Tetragonal VNi2Si3 from first principles

The starting structure is that of NiSi2 (Fm-3m), with 1/4 of the Si replaced by V in one ordered arrangement.

Our DFT code relaxed the cell in PBEsol, with our DFT code's soft PAW datasets, plane waves to 420 eV, Gaussian smearing of 0.1 eV. That geometry also served for MS-PBEl (VASP). A copy was also relaxed with the machine-learned potential PET-OMat-S and r2SCAN (our DFT code).

Computing times, on virtual CPUs of a shared AMD EPYC server
Method | k-points | One run
PBEsol (our DFT code) | 10×10×7 | 35 s on 1 CPU
r2SCAN (our DFT code) | 10×10×7 | 35 s on 1 CPU
MS-PBEl (VASP) | 10×10×7 | not given
HSE06 (our DFT code) | 10×10×7 | 75 s on 6 CPUs
PET-OMat-S | n/a | under 1 s on 1 CPU
PBEsol+DMFT (w2dynamics) | 10×10×6 | not given
One run is the wall time to compute the 6-atom cell from scratch, at fixed geometry with those k-points, plus any analysis of its bands, orbitals and charges, which differs between methods. DMFT's k-points and times are for primitive cells, which can have fewer atoms, and one run covers its bands and all the iterations of its loop.

The properties listed below are for a state with no moment on Ni. MS-PBEl is a meta-GGA “made simple”, meant for molecules on metals. The density of states is a broadened average over interpolated bands, and can be 20% or more from the value at the Fermi level itself. A review of the runs doubts the density of states from PBEsol (our DFT code), as the average over energy may be far from the value at the Fermi level itself, and can even change the other way.

The crystal is tetragonal (P-4m2). Its primitive cell in extended XYZ format, in Å:
6
Lattice="3.7854 0 0 0 3.7854 0 0 0 5.5012" pbc="T T T"
Si 1.893 1.893 0
Si 1.893 1.893 2.751
Si 0 0 2.751
V 0 0 0
Ni 1.893 0 4.098
Ni 0 1.893 1.403

Property | Method and value
Formation energy (eV/atom) | PBEsol gives −0.406, PET-OMat-S gives −0.354, r2SCAN gives −0.349
Bulk modulus (GPa) | PBEsol gives 172, PET-OMat-S gives 160, r2SCAN gives 177
Density of states within 0.4 eV of E_F (states/eV per atom) | PBEsol gives 0.66, r2SCAN gives 0.59, MS-PBEl gives 0.57
Shear modulus (GPa) | PBEsol gives 71, PET-OMat-S gives 66, r2SCAN gives 77

At 0 K, PBEsol finds no imaginary vibration at the zone centre.